Computed properties of InGaScSb3 (I4mm)

This crystal was built from InGaAlN3 (I4mm; itself made from InN by substitution) by replacing Al by Sc, then replacing N by Sb.

Method
We optimised the atoms and lattice with plane-wave PBE in our DFT code, keeping the symmetry. For comparison we relaxed it with the machine-learned potential MACE-MPA-0.

Computing times, on virtual CPUs of a shared Intel Xeon (Granite Rapids) server
Method | k-points | One run
PBE (our DFT code) | 10×10×10 | 3.8 min on 1 CPU
r2SCAN (VASP) | 10×10×10 | not given
HSE03 (our DFT code) | 5×5×5 | 1.9 min on 6 CPUs
MACE-MPA-0 | n/a | under 1 s on 1 CPU
One run is the wall time to compute the 6-atom cell from scratch, at fixed geometry with those k-points, plus any analysis of its bands, orbitals and charges, which differs between methods.

The density of states is a broadened average over interpolated bands, and can be 20% or more from the value at the Fermi level itself.

Structure
The crystal is tetragonal (I4mm). Its primitive cell in JSON:
{"lattice_angstrom": [[0.0, -4.0428, 0.0], [-4.0428, 0.0, 0.0], [2.0214, -2.0214, -10.0748]], "species": ["Sb", "Sb", "Sb", "Sc", "Ga", "In"], "fractional": [[0.801, 0.199, 0.3979], [0.1689, 0.8311, 0.6623], [0.498, 0.502, 0.004], [0.6491, 0.3509, 0.7018], [0.0307, 0.9693, 0.9385], [0.3523, 0.6477, 0.2955]]}

Properties
Method | Formation energy (eV/atom) | Volume per atom (Å³) | Bulk modulus (GPa) | Density of states at E_F (states/eV per atom)
PBE | −0.245 | 27.44 | n/a | 0.48
MACE-MPA-0 | −0.263 | 27.50 | 45 | n/a

It has no band gap in PBE.

Stability
At 0 K, MACE-MPA-0 finds a vibration that is very soft or unstable.